Crystal record: Li9BiSb2 (Immm)

This crystal was derived from Li3Sb (Fm-3m) by replacing 33.3% of the Sb by Bi in an ordered pattern.

The geometry is from PBEsol (VASP, 520 eV cutoff) under symmetry constraints. Single-point runs followed with the hybrid HSE03 (VASP). Values from the machine-learned potential PET-OMAD-S+D3(BJ) follow a separate relaxation.

Computing times, on virtual CPUs of a shared server
Method | k-points | One run
PBEsol (VASP) | 6×6×6 | 2.9 min on 1 CPU
HSE03 (VASP) | 3×3×3 | 2.3 min on 1 CPU
PET-OMAD-S+D3(BJ) | n/a | under 1 s on 1 CPU
One run is the wall time to compute the 12-atom cell from scratch, at fixed geometry with those k-points, plus any analysis of its bands, orbitals and charges, which differs between methods.

The HSE03 k-mesh misses a band edge, which was reached by a step of 0.27 eV along the PBEsol bands. Spin-orbit coupling is left out of the properties listed below, though the crystal holds Bi.

Orthorhombic, Immm (No. 71), with a = 4.628 Å, b = 6.537 Å, c = 13.883 Å
Li 4j (1/2, 0, 0.1651), 2d (0, 1/2, 0), 4h (0, 0.244, 1/2), 8l (0, 0.253, 0.1688)
Bi 2a (0, 0, 0)
Sb 4i (0, 0, 0.3331)

Property | PBEsol | HSE03 | PET-OMAD-S+D3(BJ)
Band gap (eV) | 0.58 | 0.97 | n/a
Formation energy (eV/atom) | −0.625 | n/a | −0.691
Volume per atom (Å³) | 17.50 | n/a | 16.03
Bulk modulus (GPa) | 33 | n/a | 37
Harmonic-mean hole mass (m_e) | 0.25 | n/a | n/a
Shear modulus (GPa) | 26 | n/a | 27
Debye temperature from elasticity (K) | 321 | n/a | 322

In PBEsol the gap is indirect; the valence edge is mainly Sb p and Bi p.

At 0 K, PBEsol finds no imaginary vibration at the zone centre.